Crystal record: BaSnO2S (P4mm)

BaSnO2S was modelled from BaTiO2S (Pm; itself made from BaTiO3 by substitution) by replacing Ti by Sn.

Structure relaxed by PBE in the program VASP.

Computing times, on virtual CPUs of a shared server
Method | k-points | One run
PBE (VASP) | 7×10×7 | 2.8 min on 1 CPU
One run is the wall time to compute the 5-atom cell from scratch, at fixed geometry with those k-points, plus any analysis of its bands, orbitals and charges, which differs between methods.

The cell's proportions changed by 53% as it relaxed. The formation energy's elemental references include the S8 molecule.

The crystal is tetragonal, P4mm (No. 99), with a = 4.039 Å, c = 6.334 Å. Its sites are O 2c (0, 1/2, 0.566); S 1a (0, 0, 0.079); Sn 1a (0, 0, 0.456); Ba 1b (1/2, 1/2, 0.853).

Method | Formation energy (eV/atom) | Volume per atom (Å³)
PBE | −1.737 | 20.66

It has no band gap in PBE, and the states at the Fermi level are mainly O p. The machine-learned potential SevenNet-l3i5 has no result, as it relaxes the parent to another structure.